B2Al4NAs5 (P3m1)

This crystal was derived from Ga2Al4NP5 (P3m1; itself made from AlP by substitution) by replacing P by As, then replacing Ga by B.

How was it computed?
The geometry is from PBEsol (VASP, 520 eV cutoff) under symmetry constraints. Values from the machine-learned potential PET-MAD-S 1.6 follow a separate relaxation.

Computing times, on virtual CPUs of a shared server
Method | k-points | One run
PBEsol (VASP) | 10×10×2 | 2.7 min on 1 CPU
PET-MAD-S 1.6 | n/a | under 1 s on 1 CPU
One run is the wall time to compute the 12-atom cell from scratch, at fixed geometry with those k-points, plus any analysis of its bands, orbitals and charges, which differs between methods.

A machine-learned potential finds that this structure, once disturbed, distorts and gains at least 342 meV per atom. The density of states is a broadened average over interpolated bands, and can be 20% or more from the value at the Fermi level itself.

What does the calculation predict?
Property | PBEsol | PET-MAD-S 1.6
Formation energy (eV/atom) | 0.150 | 0.038
Volume per atom (Å³) | 18.35 | 18.47
Density of states within 0.4 eV of E_F (states/eV per atom) | 0.13 | n/a

It has no band gap in PBEsol.

What is known of its stability?
At 0 K, PET-MAD-S 1.6 finds it unstable, with imaginary vibration at the zone centre (down to 344i cm⁻¹). In PBEsol it is unstable against its elements.

Where are the atoms?
The crystal is trigonal (P3m1). Its primitive cell in extended XYZ format, in Å:
12
Lattice="3.7089 0 0 -1.8544 3.212 0 0 0 18.4887" pbc="T T T"
N 0 0 17.816
Al 0 0 2.774
Al 1.854 1.071 6.214
Al 1.854 1.071 12.462
Al 0 0 15.954
As 1.854 1.071 1.791
As 0 0 5.206
As 1.854 1.071 8.69
As 0 0 11.426
As 1.854 1.071 14.87
B 1.854 1.071 18.252
B 0 0 9.344